Computed properties of Y3ZnCd2In6 (C2/m)

This crystal was derived from YZnIn2 (P4/mmm) by replacing 66.7% of the Zn by Cd in an ordered pattern.

Method
r2SCAN: meta-GGA DFT (our DFT code), gave the structure
PBEsol: plane-wave DFT (our DFT code), relaxed for itself
HSEsol+SOC: hybrid DFT (our DFT code), relaxed for itself
MACE-MPA-0: machine-learned potential, relaxed for itself

Computing times, on virtual CPUs of a shared AMD EPYC server
Method | k-points | One run
r2SCAN (our DFT code) | 6×6×4 | 2.9 min on 1 CPU
r2SCAN (VASP) | 6×6×4 | not given
PBEsol (our DFT code) | 6×6×4 | 80 s on 1 CPU
HSE06 (our DFT code) | 6×6×4 | 85 s on 8 CPUs
HSEsol+SOC (our DFT code) | 6×6×4 | 7.9 min on 16 CPUs
MACE-MPA-0 | n/a | under 1 s on 1 CPU
One run is the wall time to compute the 12-atom cell from scratch, at fixed geometry with those k-points, plus any analysis of its bands, orbitals and charges, which differs between methods.

HSEsol+SOC tends to make a metal's bands too wide and its moments too large, so a GGA is often nearer to measurement. HSEsol is HSE06's screened hybrid on PBEsol in place of PBE. The density of states is a broadened average over interpolated bands, and can be 20% or more from the value at the Fermi level itself.

Structure
{"space_group": "C2/m (No. 12)", "abc_angstrom": [11.107, 6.457, 7.839], "angles": [90, 90.38, 90], "sites": [["Cd", "4i", 0.1653, 0, 0.6632], ["Zn", "2b", 0, 0.5, 0], ["Y", "4i", 0.3358, 0, 0.329], ["Y", "2a", 0, 0, 0], ["In", "8j", 0.0843, 0.2528, 0.3302], ["In", "4e", 0.25, 0.25, 0]]}

Properties
Property | r2SCAN | PBEsol | HSEsol+SOC | MACE-MPA-0
Formation energy (eV/atom) | −0.487 | −0.449 | n/a | −0.398
Volume per atom (Å³) | 23.42 | 22.66 | 22.68 | 24.18
Bulk modulus (GPa) | n/a | 68 | n/a | 56
Density of states within 0.4 eV of E_F (states/eV per atom) | 0.34 | 0.36 | 0.29 | n/a
Shear modulus (GPa) | n/a | 42 | n/a | 33
Debye temperature from elasticity (K) | n/a | 274 | n/a | 247

It has no band gap in r2SCAN, and the states at the Fermi level are mainly Y d and In p. It has none in HSE06 or HSEsol+SOC either.

Stability
At 0 K, r2SCAN finds no imaginary vibration at the zone centre. Its r2SCAN energy of mixing from YZnIn2 and YCdIn2 in the P4/mmm structure is +3 meV/atom.